Monoclinic CuBi2VO6 from first principles

CuBi2VO6 was modelled from CuBi2MnO6 (C2/m) by replacing Mn by V.

Method
Structure relaxed by r2SCAN in a DFT program. Relaxed separately: the machine-learned potential PET-OMat-S and the hybrid HSE06.

Computing times, on virtual CPUs of a shared AMD EPYC server
Method | k-points | One run
r2SCAN | 7×7×7 | 91 s on 1 CPU
r2SCAN (second run) | 7×7×7 | 38 s on 1 CPU
HSE06 | 7×7×7 | 52 s on 6 CPUs
HISS | 7×7×7 | 55 s on 6 CPUs
PET-OMat-S | n/a | under 1 s on 1 CPU
One run is the wall time to compute the 10-atom cell from scratch, at fixed geometry with those k-points, plus any analysis of its bands, orbitals and charges, which differs between methods.

The density of states is a broadened average over interpolated bands, and can be 20% or more from the value at the Fermi level itself. A review of the runs doubts the highest phonon at Γ, band gap, density of states, formation energy and volume per atom from r2SCAN, r2SCAN (second run), HSE06 and HISS, as a missing or small moment may come from starting with too little spin, or none.

Structure
The crystal is monoclinic (C2/m). Its primitive cell in JSON:
{"lattice_angstrom": [[4.887, -2.6908, 0.1416], [4.887, 2.6908, 0.1416], [-1.9912, 0.0, 4.6671]], "species": ["O", "O", "O", "O", "O", "O", "V", "Cu", "Bi", "Bi"], "fractional": [[0.3207, 0.3207, 0.1972], [0.6793, 0.6793, 0.8028], [0.8234, 0.3373, 0.3192], [0.1766, 0.6627, 0.6808], [0.6627, 0.1766, 0.6808], [0.3373, 0.8234, 0.3192], [0.5, 0.5, 0.5], [0.0, 0.0, 0.0], [0.2422, 0.2422, 0.7257], [0.7578, 0.7578, 0.2743]]}

Properties
Formation energy (eV/atom): r2SCAN gives −1.505, HSE06 gives −1.326
Volume per atom (Å³): r2SCAN gives 12.43, PET-OMat-S gives 13.05, HSE06 gives 12.57
Bulk modulus (GPa): PET-OMat-S gives 100
Density of states at E_F (states/eV per atom): r2SCAN gives 0.22
Highest phonon at Γ (cm⁻¹): r2SCAN gives 654, PET-OMat-S gives 655

It has no band gap in r2SCAN. PBEsol+DMFT in the program w2dynamics has no result, as it moved more charge than its fixed density allows.

Stability
At 0 K, r2SCAN finds it unstable, with imaginary vibration at the zone centre (down to 93i cm⁻¹).